Nb2VAlN2 (P4mm)

This crystal was derived from Nb2CrAlN2 (P4mm; itself made from NbCrN by substitution) by replacing Cr by V.

r2SCAN: meta-GGA DFT (VASP), gave the structure
MACE-MPA-0: machine-learned potential, relaxed for itself

Computing times, on virtual CPUs of a shared Intel Xeon server
Method | k-points | One run
r2SCAN (VASP) | 11×11×5 | 2.4 min on 1 CPU
r2SCAN+rVV10 (VASP) | 11×11×5 | 3.5 min on 1 CPU
MACE-MPA-0 | n/a | under 1 s on 1 CPU
One run is the wall time to compute the 6-atom cell from scratch, at fixed geometry with those k-points, plus any analysis of its bands, orbitals and charges, which differs between methods.

The density of states is a broadened average over interpolated bands, and can be 20% or more from the value at the Fermi level itself.

{"space_group": "P4mm (No. 99)", "abc_angstrom": [3.134, 3.134, 7.349], "angles": [90, 90, 90], "sites": [["N", "1a", 0, 0, 0.1473], ["N", "1b", 0.5, 0.5, 0.8506], ["Al", "1a", 0, 0, 0.4197], ["V", "1b", 0.5, 0.5, 0.5955], ["Nb", "1b", 0.5, 0.5, 0.1381], ["Nb", "1a", 0, 0, 0.8489]]}

Property | Method and value
Formation energy (eV/atom) | r2SCAN gives −0.874, MACE-MPA-0 gives −0.793
Volume per atom (Å³) | r2SCAN gives 12.03, MACE-MPA-0 gives 12.08
Bulk modulus (GPa) | MACE-MPA-0 gives 198
Density of states at E_F (states/eV per atom) | r2SCAN gives 0.53

It has no band gap in r2SCAN, and the states at the Fermi level are mainly Nb d and V d.

At 0 K, MACE-MPA-0 finds a vibration that is very soft or unstable.